Computed properties of K2CaSnSe4 (P2/m)

This crystal was derived from K2CaHfSe4 (P2/m) by replacing Hf by Sn.

Method
HSE06: hybrid DFT (VASP), gave the structure
r2SCAN: meta-GGA DFT (VASP), relaxed for itself
PET-MAD-S 1.6: machine-learned potential, relaxed for itself

Computing times, on virtual CPUs of a shared AMD EPYC server
Method | k-points | One run
HSE06 (VASP) | 2×4×2 | 3.7 min on 12 CPUs
r2SCAN (VASP) | 4×7×4 | 4.5 min on 2 CPUs
r2SCAN+rVV10 (VASP) | 4×7×4 | 5.5 min on 2 CPUs
HSEsol (VASP) | 2×4×2 | 2.2 min on 12 CPUs
PET-MAD-S 1.6 | n/a | under 1 s on 1 CPU
One run is the wall time to compute the 8-atom cell from scratch, at fixed geometry with those k-points, plus any analysis of its bands, orbitals and charges, which differs between methods. Semilocal runs correct the energies, forces and stresses of HSE06 (VASP) for a coarse k-mesh, and a single run's time leaves them out.

The HSE06 k-mesh is coarse, which can put its gap about 0.05 eV off.

Structure
The crystal is monoclinic (P2/m). Its primitive cell in fractional coordinates:
a, b, c = 7.25, 4.171, 7.991 Å; α, β, γ = 90°, 107.23°, 90°
K 0 0 0
K 0.5 0.5 0
Ca 0 0.5 0.5
Se 0.2631 0 0.6983
Se 0.7369 0 0.3017
Se 0.2814 0.5 0.2992
Se 0.7186 0.5 0.7008
Sn 0.5 0 0.5

K has 6 Se at 3.24 to 3.49 Å; Ca has 6 Se at 2.95 Å; Sn has 6 Se at 2.66 to 2.82 Å.

Properties
Property | Method and value
Band gap (eV) | HSE06 gives 0.80, r2SCAN gives 0.27
Formation energy (eV/atom) | HSE06 gives −1.211, r2SCAN gives −1.295, PET-MAD-S 1.6 gives −1.313
Volume per atom (Å³) | HSE06 gives 28.85, r2SCAN gives 28.77, PET-MAD-S 1.6 gives 28.68
Bulk modulus (GPa) | PET-MAD-S 1.6 gives 35

In HSE06 the valence edge is mainly Se p; the conduction edge is mainly Sn s and Se p. Local-orbital PBEsol in the program SIESTA disagrees on the band gap, giving 0.00 eV. WC in the program GPAW disagrees on the band gap, giving 0.00 eV.

Stability
At 0 K, PET-MAD-S 1.6 finds no imaginary vibration in a supercell of 16 atoms.